Relaxed structures: ThSi

In ThSi, one Th atom in 16 was replaced by Sc, Y or La. All runs used one cell of 32 atoms, in which the atoms and the lattice relaxed.

ThSi (Pnma), relaxed in r2SCAN:
{"group": "Pnma", "cell": {"a": 7.972, "b": 4.136, "c": 5.919}, "sites": [["Si", "4c", 0.0378, 0.25, 0.6268], ["Th", "4c", 0.1801, 0.25, 0.1238]]}

ThSi (Pnma), relaxed in PBEsol:
{"group": "Pnma", "cell": {"a": 7.906, "b": 4.078, "c": 5.837}, "sites": [["Si", "4c", 0.0372, 0.25, 0.6259], ["Th", "4c", 0.1802, 0.25, 0.1228]]}

Sc substituting for Th in ThSi (Pnma), 1 in 16, relaxed in r2SCAN:
32
Lattice="-7.9583 0 -5.9069 7.9405 0 -5.8829 -0.0089 -8.2141 -5.8949" pbc="T T T"
Si 0.296 -7.187 -14.058
Si -3.738 -7.187 -12.514
Si 4.257 -7.187 -12.511
Th -1.455 -5.15 -12.529
Sc -6.522 -7.187 -11.056
Si 3.646 -5.121 -11.051
Th 1.407 -3.057 -11.064
Th 1.4 -7.187 -11.047
Si -4.334 -5.202 -11.045
Th 5.365 -7.187 -9.558
Si 7.67 -5.209 -9.617
Si -0.309 -5.114 -9.584
Th -2.549 -3.072 -9.584
Th 5.401 -3.089 -9.572
Si -0.279 -0.951 -9.629
Th -2.531 -7.187 -9.547
Th -5.409 -5.144 -8.137
Th 2.526 -5.141 -8.104
Si -7.657 -3.098 -8.114
Si 0.292 -3.063 -8.102
Th -5.423 -1.02 -8.116
Th 2.54 -1.017 -8.125
Si 0.325 -7.187 -7.987
Si -3.691 -3.07 -6.65
Th -1.431 -5.13 -6.615
Si 4.259 -3.091 -6.638
Th -1.446 -1.011 -6.634
Th 6.519 -1.031 -6.603
Th 1.416 -3.104 -5.17
Si -4.325 -0.958 -5.15
Si 3.654 -1.04 -5.156
Si -0.3 -1.046 -3.689

Sc substituting for Th in ThSi (Pnma), 1 in 16, relaxed in PBEsol:
32
Lattice="-7.8931 0 -5.8299 7.8726 0 -5.8022 -0.0103 -8.1003 -5.8161" pbc="T T T"
Si 0.294 -7.088 -13.864
Th -1.449 -5.081 -12.357
Si -3.715 -7.088 -12.35
Si 4.218 -7.088 -12.337
Sc -6.469 -7.088 -10.921
Th 1.39 -7.088 -10.909
Si -4.3 -5.122 -10.902
Si 3.617 -5.051 -10.901
Th 1.392 -3.019 -10.921
Si 7.613 -5.132 -9.482
Th -2.526 -3.031 -9.453
Si -0.27 -0.944 -9.496
Th -2.522 -7.088 -9.416
Th 5.323 -7.088 -9.422
Si -0.303 -5.057 -9.446
Th 5.356 -3.044 -9.439
Th -5.363 -5.07 -8.03
Th 2.502 -5.067 -8.002
Si -7.601 -3.061 -8.014
Si 0.281 -3.015 -8
Th -5.381 -1.008 -8.016
Th 2.52 -1.005 -8.016
Si 0.306 -7.088 -7.907
Si -3.667 -3.023 -6.555
Th -1.424 -5.054 -6.52
Si 4.216 -3.053 -6.541
Th -1.438 -0.994 -6.54
Th 6.458 -1.021 -6.506
Th 1.402 -3.056 -5.105
Si -4.29 -0.953 -5.086
Si 3.627 -1.024 -5.085
Si -0.293 -1.018 -3.63

Y substituting for Th in ThSi (Pnma), 1 in 16, relaxed in r2SCAN:
32
Lattice="-7.9797 0 -5.9172 7.9726 0 -5.9076 -0.0036 -8.2242 -5.9124" pbc="T T T"
Si 0.305 -7.196 -14.066
Si -3.714 -7.196 -12.568
Si 4.281 -7.196 -12.56
Th -1.445 -5.15 -12.558
Y -6.55 -7.196 -11.104
Th 1.42 -7.196 -11.089
Si -4.307 -5.17 -11.083
Si 3.673 -5.133 -11.081
Th 1.424 -3.07 -11.094
Th -2.543 -7.196 -9.585
Th 5.403 -7.196 -9.594
Si 7.685 -5.174 -9.621
Si -0.303 -5.133 -9.612
Th -2.55 -3.079 -9.603
Th 5.426 -3.089 -9.598
Si -0.291 -0.994 -9.626
Si 0.305 -7.196 -8.08
Th -5.42 -5.14 -8.145
Th 2.548 -5.144 -8.141
Si -7.677 -3.096 -8.126
Si 0.299 -3.072 -8.121
Th -5.429 -1.024 -8.145
Th 2.556 -1.028 -8.14
Si -3.696 -3.07 -6.66
Si 4.28 -3.098 -6.656
Th -1.444 -5.133 -6.64
Th -1.441 -1.018 -6.646
Th 6.533 -1.036 -6.635
Th 1.428 -3.098 -5.181
Si -4.304 -0.999 -5.17
Si 3.676 -1.035 -5.168
Si -0.299 -1.035 -3.699

Y substituting for Th in ThSi (Pnma), 1 in 16, relaxed in PBEsol:
32
Lattice="-7.9134 0 -5.8388 7.9027 0 -5.8244 -0.0053 -8.1164 -5.8316" pbc="T T T"
Si 0.298 -7.102 -13.874
Si -3.692 -7.102 -12.394
Si 4.239 -7.102 -12.383
Th -1.439 -5.084 -12.383
Y -6.496 -7.102 -10.963
Th 1.406 -7.102 -10.944
Si -4.273 -5.102 -10.932
Si 3.641 -5.067 -10.93
Th 1.411 -3.031 -10.946
Th -2.524 -7.102 -9.45
Th 5.357 -7.102 -9.455
Si -0.299 -5.069 -9.475
Si 7.623 -5.107 -9.486
Th -2.53 -3.038 -9.47
Th 5.379 -3.049 -9.463
Si -0.286 -0.98 -9.494
Si 0.295 -7.102 -7.979
Th -5.376 -5.071 -8.038
Th 2.521 -5.074 -8.034
Si -7.619 -3.057 -8.022
Si 0.289 -3.03 -8.015
Th -5.387 -1.013 -8.041
Th 2.532 -1.016 -8.03
Si 4.237 -3.059 -6.559
Si -3.671 -3.029 -6.566
Th -1.433 -1.004 -6.552
Th -1.435 -5.062 -6.545
Th 6.473 -1.025 -6.537
Th 1.416 -3.057 -5.115
Si -4.268 -0.985 -5.1
Si 3.646 -1.021 -5.099
Si -0.293 -1.018 -3.644

La substituting for Th in ThSi (Pnma), 1 in 16, relaxed in r2SCAN:
32
Lattice="-8.0076 0 -5.9239 8.0182 0 -5.9382 0.0053 -8.2365 -5.9311" pbc="T T T"
Si 0.312 -7.207 -14.062
Si -3.672 -7.207 -12.628
Si 4.316 -7.207 -12.622
Th -1.43 -5.145 -12.588
La -6.576 -7.207 -11.145
Th 1.453 -7.207 -11.138
Si -4.281 -5.132 -11.123
Si 3.714 -5.148 -11.114
Th 1.454 -3.094 -11.124
Th -2.549 -7.207 -9.63
Th 5.454 -7.207 -9.633
Si -0.294 -5.152 -9.647
Si 7.716 -5.132 -9.628
Th -2.554 -3.089 -9.618
Th 5.459 -3.088 -9.625
Si -0.297 -1.045 -9.621
Si 0.287 -7.207 -8.193
Th 2.578 -5.152 -8.174
Th -5.44 -5.139 -8.155
Th -5.435 -1.026 -8.167
Th 2.573 -1.038 -8.162
Si -7.703 -3.087 -8.13
Si 0.31 -3.091 -8.137
Th -1.453 -5.144 -6.665
Si -3.699 -3.085 -6.671
Si 4.314 -3.093 -6.678
Th -1.435 -1.032 -6.657
Th 6.56 -1.033 -6.672
Th 1.449 -3.083 -5.193
Si -4.286 -1.046 -5.192
Si 3.709 -1.03 -5.183
Si -0.299 -1.025 -3.716

La substituting for Th in ThSi (Pnma), 1 in 16, relaxed in PBEsol:
32
Lattice="-7.9394 0 -5.8424 7.9466 0 -5.8521 0.0036 -8.1245 -5.8473" pbc="T T T"
Si 0.298 -7.109 -13.873
Si -3.653 -7.109 -12.437
Si 4.27 -7.109 -12.437
Th -1.423 -5.074 -12.406
La -6.519 -7.109 -10.995
Th 1.439 -7.109 -10.986
Si -4.245 -5.069 -10.967
Si 3.683 -5.076 -10.961
Th 1.442 -3.05 -10.973
Th -2.527 -7.109 -9.488
Th 5.404 -7.109 -9.49
Si -0.288 -5.077 -9.506
Si 7.652 -5.068 -9.49
Th -2.532 -3.046 -9.479
Th 5.411 -3.047 -9.484
Si -0.291 -1.025 -9.485
Si 0.283 -7.109 -8.075
Th 2.551 -5.081 -8.063
Th -5.392 -1.012 -8.058
Th 2.547 -1.024 -8.052
Th -5.396 -5.07 -8.047
Si -7.642 -3.044 -8.022
Si 0.301 -3.05 -8.027
Th -1.442 -5.075 -6.566
Si -3.673 -3.044 -6.575
Si 4.27 -3.05 -6.58
Th -1.427 -1.019 -6.559
Th 6.501 -1.018 -6.571
Th 1.438 -3.043 -5.126
Si -4.249 -1.024 -5.119
Si 3.679 -1.017 -5.114
Si -0.292 -1.016 -3.659
